Relaxed structures: SiC

Biaxial strain was applied to SiC in the (0001) plane. Positive strain is tensile. The atoms and the rest of the lattice relaxed, so that the only stress is the imposed one.

SiC (P3m1), relaxed in r2SCAN+D4 (VASP):
{"group": "P3m1", "cell": {"a": 3.076, "c": 7.813}, "sites": [["C", "1a", 0, 0, 0.1156], ["C", "1a", 0, 0, 0.3236], ["C", "1c", "2/3", "1/3", 0.6464], ["Si", "1b", "1/3", "2/3", 0.0313], ["Si", "1b", "1/3", "2/3", 0.7275], ["Si", "1c", "2/3", "1/3", 0.4056]]}

SiC (P3m1), relaxed in PBE+D3(BJ) (CP2K):
{"group": "P3m1", "cell": {"a": 3.075, "c": 7.803}, "sites": [["C", "1a", 0, 0, 0.1158], ["C", "1a", 0, 0, 0.323], ["C", "1c", "2/3", "1/3", 0.6467], ["Si", "1b", "1/3", "2/3", 0.0306], ["Si", "1b", "1/3", "2/3", 0.7281], ["Si", "1c", "2/3", "1/3", 0.4057]]}

SiC (P3m1), -1.5% biaxial strain in the (0001) plane, relaxed in PBEsol (Quantum ESPRESSO):
{"group": "P3m1", "cell": {"a": 3.035, "c": 7.858}, "sites": [["C", "1a", 0, 0, 0.1182], ["C", "1a", 0, 0, 0.3216], ["C", "1c", "2/3", "1/3", 0.6451], ["Si", "1b", "1/3", "2/3", 0.0314], ["Si", "1b", "1/3", "2/3", 0.728], ["Si", "1c", "2/3", "1/3", 0.4057]]}

SiC (P3m1), -1.5% biaxial strain in the (0001) plane, relaxed in PBE (VASP):
{"group": "P3m1", "cell": {"a": 3.052, "c": 7.892}, "sites": [["C", "1a", 0, 0, 0.1176], ["C", "1a", 0, 0, 0.322], ["C", "1c", "2/3", "1/3", 0.6454], ["Si", "1b", "1/3", "2/3", 0.0314], ["Si", "1b", "1/3", "2/3", 0.728], ["Si", "1c", "2/3", "1/3", 0.4056]]}

SiC (P3m1), -1.5% biaxial strain in the (0001) plane, relaxed in r2SCAN+D4 (VASP):
{"group": "P3m1", "cell": {"a": 3.03, "c": 7.834}, "sites": [["C", "1a", 0, 0, 0.1164], ["C", "1a", 0, 0, 0.323], ["C", "1c", "2/3", "1/3", 0.6455], ["Si", "1b", "1/3", "2/3", 0.0312], ["Si", "1b", "1/3", "2/3", 0.728], ["Si", "1c", "2/3", "1/3", 0.4058]]}

SiC (P3m1), -1.5% biaxial strain in the (0001) plane, relaxed in PBE+D3(BJ) (CP2K):
{"group": "P3m1", "cell": {"a": 3.029, "c": 7.825}, "sites": [["C", "1a", 0, 0, 0.1168], ["C", "1a", 0, 0, 0.3224], ["C", "1c", "2/3", "1/3", 0.6458], ["Si", "1b", "1/3", "2/3", 0.0305], ["Si", "1b", "1/3", "2/3", 0.7286], ["Si", "1c", "2/3", "1/3", 0.406]]}

SiC (P3m1), -0.75% biaxial strain in the (0001) plane, relaxed in PBEsol (Quantum ESPRESSO):
{"group": "P3m1", "cell": {"a": 3.058, "c": 7.845}, "sites": [["C", "1a", 0, 0, 0.1177], ["C", "1a", 0, 0, 0.3219], ["C", "1c", "2/3", "1/3", 0.6456], ["Si", "1b", "1/3", "2/3", 0.0314], ["Si", "1b", "1/3", "2/3", 0.7278], ["Si", "1c", "2/3", "1/3", 0.4055]]}

SiC (P3m1), -0.75% biaxial strain in the (0001) plane, relaxed in PBE (VASP):
{"group": "P3m1", "cell": {"a": 3.076, "c": 7.88}, "sites": [["C", "1a", 0, 0, 0.1171], ["C", "1a", 0, 0, 0.3223], ["C", "1c", "2/3", "1/3", 0.6458], ["Si", "1b", "1/3", "2/3", 0.0314], ["Si", "1b", "1/3", "2/3", 0.7278], ["Si", "1c", "2/3", "1/3", 0.4055]]}

SiC (P3m1), -0.75% biaxial strain in the (0001) plane, relaxed in r2SCAN+D4 (VASP):
{"group": "P3m1", "cell": {"a": 3.053, "c": 7.823}, "sites": [["C", "1a", 0, 0, 0.116], ["C", "1a", 0, 0, 0.3233], ["C", "1c", "2/3", "1/3", 0.646], ["Si", "1b", "1/3", "2/3", 0.0312], ["Si", "1b", "1/3", "2/3", 0.7278], ["Si", "1c", "2/3", "1/3", 0.4057]]}

SiC (P3m1), -0.75% biaxial strain in the (0001) plane, relaxed in PBE+D3(BJ) (CP2K):
{"group": "P3m1", "cell": {"a": 3.052, "c": 7.814}, "sites": [["C", "1a", 0, 0, 0.1163], ["C", "1a", 0, 0, 0.3227], ["C", "1c", "2/3", "1/3", 0.6462], ["Si", "1b", "1/3", "2/3", 0.0306], ["Si", "1b", "1/3", "2/3", 0.7283], ["Si", "1c", "2/3", "1/3", 0.4058]]}

SiC (P3m1), +0.75% biaxial strain in the (0001) plane, relaxed in PBEsol (Quantum ESPRESSO):
{"group": "P3m1", "cell": {"a": 3.104, "c": 7.819}, "sites": [["C", "1a", 0, 0, 0.1168], ["C", "1a", 0, 0, 0.3225], ["C", "1c", "2/3", "1/3", 0.6466], ["Si", "1b", "1/3", "2/3", 0.0315], ["Si", "1b", "1/3", "2/3", 0.7274], ["Si", "1c", "2/3", "1/3", 0.4053]]}

SiC (P3m1), +0.75% biaxial strain in the (0001) plane, relaxed in PBE (VASP):
{"group": "P3m1", "cell": {"a": 3.122, "c": 7.856}, "sites": [["C", "1a", 0, 0, 0.1163], ["C", "1a", 0, 0, 0.3227], ["C", "1c", "2/3", "1/3", 0.6467], ["Si", "1b", "1/3", "2/3", 0.0315], ["Si", "1b", "1/3", "2/3", 0.7275], ["Si", "1c", "2/3", "1/3", 0.4053]]}

SiC (P3m1), +0.75% biaxial strain in the (0001) plane, relaxed in r2SCAN+D4 (VASP):
{"group": "P3m1", "cell": {"a": 3.099, "c": 7.801}, "sites": [["C", "1a", 0, 0, 0.1151], ["C", "1a", 0, 0, 0.3238], ["C", "1c", "2/3", "1/3", 0.6468], ["Si", "1b", "1/3", "2/3", 0.0312], ["Si", "1b", "1/3", "2/3", 0.7275], ["Si", "1c", "2/3", "1/3", 0.4055]]}

SiC (P3m1), +0.75% biaxial strain in the (0001) plane, relaxed in PBE+D3(BJ) (CP2K):
{"group": "P3m1", "cell": {"a": 3.099, "c": 7.792}, "sites": [["C", "1a", 0, 0, 0.1154], ["C", "1a", 0, 0, 0.3233], ["C", "1c", "2/3", "1/3", 0.6471], ["Si", "1b", "1/3", "2/3", 0.0307], ["Si", "1b", "1/3", "2/3", 0.7279], ["Si", "1c", "2/3", "1/3", 0.4056]]}

SiC (P3m1), +1.5% biaxial strain in the (0001) plane, relaxed in PBEsol (Quantum ESPRESSO):
{"group": "P3m1", "cell": {"a": 3.127, "c": 7.806}, "sites": [["C", "1a", 0, 0, 0.1164], ["C", "1a", 0, 0, 0.3227], ["C", "1c", "2/3", "1/3", 0.647], ["Si", "1b", "1/3", "2/3", 0.0315], ["Si", "1b", "1/3", "2/3", 0.7272], ["Si", "1c", "2/3", "1/3", 0.4052]]}

SiC (P3m1), +1.5% biaxial strain in the (0001) plane, relaxed in PBE (VASP):
{"group": "P3m1", "cell": {"a": 3.145, "c": 7.845}, "sites": [["C", "1a", 0, 0, 0.1159], ["C", "1a", 0, 0, 0.3229], ["C", "1c", "2/3", "1/3", 0.6471], ["Si", "1b", "1/3", "2/3", 0.0315], ["Si", "1b", "1/3", "2/3", 0.7273], ["Si", "1c", "2/3", "1/3", 0.4052]]}

SiC (P3m1), +1.5% biaxial strain in the (0001) plane, relaxed in r2SCAN+D4 (VASP):
{"group": "P3m1", "cell": {"a": 3.122, "c": 7.791}, "sites": [["C", "1a", 0, 0, 0.1147], ["C", "1a", 0, 0, 0.3241], ["C", "1c", "2/3", "1/3", 0.6473], ["Si", "1b", "1/3", "2/3", 0.0312], ["Si", "1b", "1/3", "2/3", 0.7273], ["Si", "1c", "2/3", "1/3", 0.4055]]}

SiC (P3m1), +1.5% biaxial strain in the (0001) plane, relaxed in PBE+D3(BJ) (CP2K):
{"group": "P3m1", "cell": {"a": 3.122, "c": 7.782}, "sites": [["C", "1a", 0, 0, 0.115], ["C", "1a", 0, 0, 0.3235], ["C", "1c", "2/3", "1/3", 0.6476], ["Si", "1b", "1/3", "2/3", 0.0307], ["Si", "1b", "1/3", "2/3", 0.7278], ["Si", "1c", "2/3", "1/3", 0.4055]]}

SiC (P3m1), +1.5% biaxial strain in the (0001) plane, other dimensions held, relaxed in PBEsol (Quantum ESPRESSO):
{"group": "P3m1", "cell": {"a": 3.127, "c": 7.831}, "sites": [["C", "1a", 0, 0, 0.1167], ["C", "1a", 0, 0, 0.3226], ["C", "1c", "2/3", "1/3", 0.6468], ["Si", "1b", "1/3", "2/3", 0.0317], ["Si", "1b", "1/3", "2/3", 0.7271], ["Si", "1c", "2/3", "1/3", 0.4052]]}

SiC (P3m1), +1.5% biaxial strain in the (0001) plane, other dimensions held, relaxed in PBE (VASP):
{"group": "P3m1", "cell": {"a": 3.145, "c": 7.868}, "sites": [["C", "1a", 0, 0, 0.1162], ["C", "1a", 0, 0, 0.3229], ["C", "1c", "2/3", "1/3", 0.6469], ["Si", "1b", "1/3", "2/3", 0.0316], ["Si", "1b", "1/3", "2/3", 0.7273], ["Si", "1c", "2/3", "1/3", 0.4052]]}

SiC (P3m1), +1.5% biaxial strain in the (0001) plane, other dimensions held, relaxed in r2SCAN+D4 (VASP):
{"group": "P3m1", "cell": {"a": 3.122, "c": 7.812}, "sites": [["C", "1a", 0, 0, 0.1149], ["C", "1a", 0, 0, 0.324], ["C", "1c", "2/3", "1/3", 0.647], ["Si", "1b", "1/3", "2/3", 0.0313], ["Si", "1b", "1/3", "2/3", 0.7273], ["Si", "1c", "2/3", "1/3", 0.4055]]}

SiC (P3m1), +1.5% biaxial strain in the (0001) plane, other dimensions held, relaxed in PBE+D3(BJ) (CP2K):
{"group": "P3m1", "cell": {"a": 3.122, "c": 7.803}, "sites": [["C", "1a", 0, 0, 0.1152], ["C", "1a", 0, 0, 0.3234], ["C", "1c", "2/3", "1/3", 0.6473], ["Si", "1b", "1/3", "2/3", 0.0308], ["Si", "1b", "1/3", "2/3", 0.7277], ["Si", "1c", "2/3", "1/3", 0.4055]]}
